Relaxed structures: Ti4WGe3

Films of Ti4WGe3 with (101) faces were cut to different thicknesses. Each has the bulk's composition, and bare surfaces. Indices refer to the conventional cell of the ordered crystal (I4/mcm). The in-plane lattice was held at the bulk's, and all atoms relaxed.

Ti4WGe3 (I4/mcm), relaxed in PBEsol:
{"group": "I4/mcm", "cell": {"a": 9.859, "c": 5.065}, "sites": [["Ge", "4a", 0, 0, 0.25], ["Ge", "8h", 0.1644, 0.3356, 0.5], ["Ti", "16k", 0.076, 0.2233, 0], ["W", "4b", 0, 0.5, 0.25]]}

The (101) surface of Ti4WGe3 (I4/mcm), 4.5 Å film, relaxed in r2SCAN:
16
Lattice="7.462 -0.0008 0 -0.874 7.4107 0 0 0 16.8271" pbc="T T F"
Ti 1.148 2.15 6.935
Ge -0.417 7.148 6.952
Ge 3.357 6.035 7.065
Ti 5.445 0.89 7.251
Ge 6.349 3.305 7.347
W 3.577 3.542 7.518
Ti 1.016 4.879 7.53
Ti 2.746 0.328 8.427
Ti 5.589 5.529 8.4
Ti 7.319 0.978 9.297
W 4.757 2.315 9.309
Ge 1.986 2.553 9.481
Ti 2.889 4.967 9.576
Ge 4.103 7.233 9.762
Ti -0.275 3.708 9.892
Ge 0.416 6.12 9.875

The (101) surface of Ti4WGe3 (I4/mcm), 4.5 Å film, relaxed in PBEsol:
16
Lattice="7.4175 0.0016 0 -0.8664 7.3667 0 0 0 16.8271" pbc="T T F"
Ti 1.145 2.117 6.959
Ge -0.401 7.059 7.024
Ge 3.343 5.996 7.067
Ti 5.432 0.871 7.266
Ge 6.313 3.28 7.336
W 3.562 3.505 7.519
Ti 1.026 4.809 7.546
Ti 2.755 0.366 8.395
Ti 5.532 5.459 8.432
Ti 7.26 1.016 9.281
W 4.725 2.32 9.309
Ge 1.974 2.545 9.491
Ti 2.855 4.954 9.562
Ge 0.404 6.131 9.803
Ge 4.077 7.196 9.761
Ti -0.276 3.707 9.868

The (101) surface of Ti4WGe3 (I4/mcm), 6.8 Å film, relaxed in r2SCAN:
24
Lattice="7.462 -0.0008 0 -0.874 7.4107 0 0 0 19.0824" pbc="T T F"
Ti 1.171 2.094 6.718
Ge 3.394 5.814 7.053
Ge -0.395 7.011 7.069
Ti 5.543 0.714 7.239
W 3.54 3.279 7.345
Ti 1.039 4.748 7.518
Ge 6.387 3.143 7.675
Ti 2.876 0.43 8.085
Ti 5.543 5.407 8.606
Ge 1.962 2.648 9.258
Ti -0.112 1.06 9.357
W 4.572 2.505 9.541
Ge 0.446 6.258 9.541
Ti 2.811 5.094 9.725
Ge 4.146 7.339 9.824
Ti -0.121 3.809 10.476
Ti 2.71 0.578 10.998
Ge 4.994 4.382 11.408
Ti 6.34 6.669 11.565
W 5.462 1.57 11.737
Ti 2.68 3.259 11.843
Ge 0.535 1.723 12.03
Ge 1.293 5.511 12.013
Ti 3.688 6.49 12.365

The (101) surface of Ti4WGe3 (I4/mcm), 6.8 Å film, relaxed in PBEsol:
24
Lattice="7.4175 0.0016 0 -0.8664 7.3667 0 0 0 19.0824" pbc="T T F"
Ti 1.167 2.081 6.742
Ge 3.384 5.794 7.075
Ge -0.399 6.962 7.089
Ti 5.501 0.727 7.26
W 3.517 3.268 7.37
Ti 1.046 4.713 7.536
Ge 6.363 3.133 7.702
Ti 2.853 0.432 8.094
Ti 5.514 5.375 8.627
Ge 1.939 2.622 9.272
Ti -0.123 1.045 9.356
W 4.549 2.495 9.541
Ge 0.446 6.221 9.541
Ti 2.789 5.053 9.726
Ge 4.115 7.284 9.81
Ti -0.121 3.789 10.455
Ti 2.699 0.569 10.988
Ge 4.97 4.371 11.381
Ti 6.295 6.642 11.547
W 5.438 1.56 11.712
Ti 2.682 3.234 11.822
Ge 0.544 1.722 12.007
Ge 1.28 5.469 11.993
Ti 3.667 6.455 12.34

The (101) surface of Ti4WGe3 (I4/mcm), 9.0 Å film, relaxed in r2SCAN:
32
Lattice="7.462 -0.0008 0 -0.874 7.4107 0 0 0 21.3376" pbc="T T F"
Ti 1.157 2.137 6.79
Ge 3.412 5.911 7.025
Ge -0.372 7.078 7.048
Ti 5.563 0.768 7.274
W 3.56 3.383 7.365
Ti 1.068 4.801 7.489
Ge 6.374 3.208 7.604
Ti 2.903 0.462 8.139
Ti 5.557 5.505 8.556
Ge 2.006 2.648 9.298
Ti -0.094 1.074 9.403
W 4.6 2.531 9.474
Ge 0.448 6.283 9.52
Ti 2.865 5.111 9.671
Ge 4.186 7.37 9.958
Ti -0.142 3.792 10.253
Ti 2.761 0.513 11.085
Ge 5.021 4.345 11.38
Ti 6.342 6.604 11.666
Ge 1.297 5.433 11.818
W 5.481 1.773 11.863
Ti 2.713 3.231 11.935
Ge 0.613 1.657 12.04
Ti 3.65 6.209 12.781
Ti -0.284 3.843 13.199
Ge 3.707 1.097 13.734
Ti 0.677 6.914 13.848
W 6.521 0.922 13.973
Ti 4.518 3.536 14.064
Ge 2.117 4.638 14.289
Ge 5.795 5.804 14.313
Ti 1.462 2.168 14.547

The (101) surface of Ti4WGe3 (I4/mcm), 9.0 Å film, relaxed in PBEsol:
32
Lattice="7.4175 0.0016 0 -0.8664 7.3667 0 0 0 21.3376" pbc="T T F"
Ti 1.155 2.12 6.829
Ge 3.399 5.882 7.046
Ge -0.369 7.02 7.081
Ti 5.527 0.766 7.319
W 3.541 3.367 7.395
Ti 1.077 4.753 7.525
Ge 6.343 3.194 7.631
Ti 2.884 0.455 8.16
Ti 5.526 5.466 8.589
Ge 1.991 2.622 9.323
Ti -0.1 1.063 9.406
W 4.58 2.512 9.485
Ge 0.446 6.248 9.526
Ti 2.842 5.075 9.677
Ge 4.163 7.312 9.967
Ti -0.141 3.772 10.252
Ti 2.746 0.508 11.086
Ge 4.993 4.336 11.37
Ti 6.313 6.574 11.661
Ge 1.293 5.4 11.812
W 5.442 1.77 11.853
Ti 2.704 3.217 11.932
Ge 0.613 1.659 12.014
Ti 3.63 6.183 12.749
Ti -0.279 3.825 13.178
Ge 3.679 1.088 13.707
Ti 0.661 6.895 13.812
W 6.482 0.915 13.942
Ti 4.496 3.516 14.019
Ge 2.108 4.627 14.256
Ge 5.757 5.767 14.291
Ti 1.45 2.161 14.508

The (101) surface of Ti4WGe3 (I4/mcm), 11.3 Å film, relaxed in r2SCAN:
40
Lattice="7.462 -0.0008 0 -0.874 7.4107 0 0 0 23.5929" pbc="T T F"
Ti 1.146 2.093 6.763
Ge 3.396 5.856 7.023
Ge -0.391 7.027 7.039
Ti 5.552 0.728 7.269
W 3.542 3.317 7.324
Ti 1.058 4.76 7.492
Ge 6.372 3.167 7.604
Ti 2.885 0.426 8.109
Ti 5.536 5.454 8.558
Ge 1.999 2.628 9.27
Ti -0.096 1.053 9.392
W 4.591 2.525 9.465
Ge 0.419 6.251 9.503
Ti 2.854 5.096 9.689
Ge 4.179 7.357 9.945
Ti -0.136 3.744 10.295
Ti 2.698 0.512 11.028
Ge 5.031 4.315 11.397
Ti 6.348 6.605 11.669
W 5.474 1.76 11.796
Ge 1.281 5.438 11.796
Ti 2.721 3.197 11.924
Ge 0.601 1.62 12.196
Ti 3.685 6.269 12.564
Ti -0.236 3.832 13.298
Ge 3.721 1.13 13.648
Ti 0.757 6.96 13.904
W 6.336 0.973 14.128
Ge 2.189 4.677 14.09
Ti 4.549 3.557 14.201
Ge 5.868 5.821 14.323
Ti 1.673 2.255 15.035
Ti 3.577 6.444 15.483
Ge 6.766 2.817 15.988
Ti 0.633 5.138 16.101
W 7.246 0.023 16.269
Ti 4.44 1.717 16.324
Ge 2.323 0.176 16.57
Ge 3.055 3.963 16.554
Ti 5.436 4.911 16.83

The (101) surface of Ti4WGe3 (I4/mcm), 11.3 Å film, relaxed in PBEsol:
40
Lattice="7.4175 0.0016 0 -0.8664 7.3667 0 0 0 23.5929" pbc="T T F"
Ti 1.148 2.08 6.811
Ge 3.386 5.834 7.056
Ge -0.39 6.975 7.078
Ti 5.516 0.734 7.321
W 3.526 3.31 7.367
Ti 1.069 4.718 7.528
Ge 6.346 3.156 7.644
Ti 2.865 0.422 8.14
Ti 5.507 5.418 8.597
Ge 1.985 2.605 9.302
Ti -0.095 1.039 9.408
W 4.572 2.506 9.484
Ge 0.42 6.21 9.517
Ti 2.838 5.059 9.703
Ge 4.158 7.3 9.96
Ti -0.136 3.721 10.307
Ti 2.686 0.503 11.036
Ge 5.005 4.297 11.407
Ti 6.313 6.57 11.668
W 5.44 1.75 11.796
Ge 1.272 5.402 11.796
Ti 2.708 3.179 11.925
Ge 0.603 1.614 12.186
Ti 3.658 6.236 12.557
Ti -0.233 3.808 13.286
Ge 3.685 1.125 13.633
Ti 0.747 6.918 13.89
W 6.293 0.976 14.109
Ge 2.174 4.651 14.076
Ti 4.516 3.536 14.185
Ge 5.827 5.786 14.291
Ti 1.658 2.244 14.996
Ti 3.556 6.404 15.453
Ge 6.731 2.814 15.949
Ti 0.616 5.121 16.065
W 7.213 0.031 16.226
Ti 4.422 1.706 16.272
Ge 2.319 0.186 16.537
Ge 3.028 3.936 16.515
Ti 5.404 4.893 16.782
